Relaxed structures: Ag2O

In Ag2O, every Ag atom was replaced by Li, Na, In or Hg. Each began in the structure of Ag2O, and the atoms and the lattice relaxed within its symmetry.

Ag2O (Pn-3m), relaxed in PBE (Quantum ESPRESSO):
{"group": "Pn-3m", "origin": 2, "cell": {"a": 4.821}, "sites": [["Ag", "4c", 0, 0, 0.5], ["O", "2a", 0.25, 0.25, 0.25]]}

Li2O (Pn-3m), unstable to distortion according to a learned potential, relaxed in WC (SIESTA):
{"group": "Pn-3m", "origin": 2, "cell": {"a": 4.169}, "sites": [["Li", "4c", 0, 0, 0.5], ["O", "2a", 0.25, 0.25, 0.25]]}

Na2O (Pn-3m), unstable to distortion according to a learned potential, relaxed in WC (SIESTA):
{"group": "Pn-3m", "origin": 2, "cell": {"a": 4.998}, "sites": [["Na", "4c", 0, 0, 0.5], ["O", "2a", 0.25, 0.25, 0.25]]}

In2O (Pn-3m), unstable to distortion according to a learned potential, relaxed in PBE (Quantum ESPRESSO):
{"group": "Pn-3m", "origin": 2, "cell": {"a": 5.123}, "sites": [["In", "4c", 0, 0, 0.5], ["O", "2a", 0.25, 0.25, 0.25]]}

In2O (Pn-3m), unstable to distortion according to a learned potential, relaxed in WC (SIESTA):
{"group": "Pn-3m", "origin": 2, "cell": {"a": 5.064}, "sites": [["In", "4c", 0, 0, 0.5], ["O", "2a", 0.25, 0.25, 0.25]]}

Hg2O (Pn-3m), unstable to distortion according to a learned potential, relaxed in PBE (Quantum ESPRESSO):
{"group": "Pn-3m", "origin": 2, "cell": {"a": 5.269}, "sites": [["Hg", "4c", 0, 0, 0.5], ["O", "2a", 0.25, 0.25, 0.25]]}

Hg2O (Pn-3m), held on the lattice of Ag2O, relaxed in PBE (Quantum ESPRESSO):
{"group": "Pn-3m", "origin": 2, "cell": {"a": 4.821}, "sites": [["Hg", "4c", 0, 0, 0.5], ["O", "2a", 0.25, 0.25, 0.25]]}

Hg2O (Pn-3m), held on the lattice of Ag2O, relaxed in WC (SIESTA):
{"group": "Pn-3m", "origin": 2, "cell": {"a": 4.712}, "sites": [["Hg", "4c", 0, 0, 0.5], ["O", "2a", 0.25, 0.25, 0.25]]}
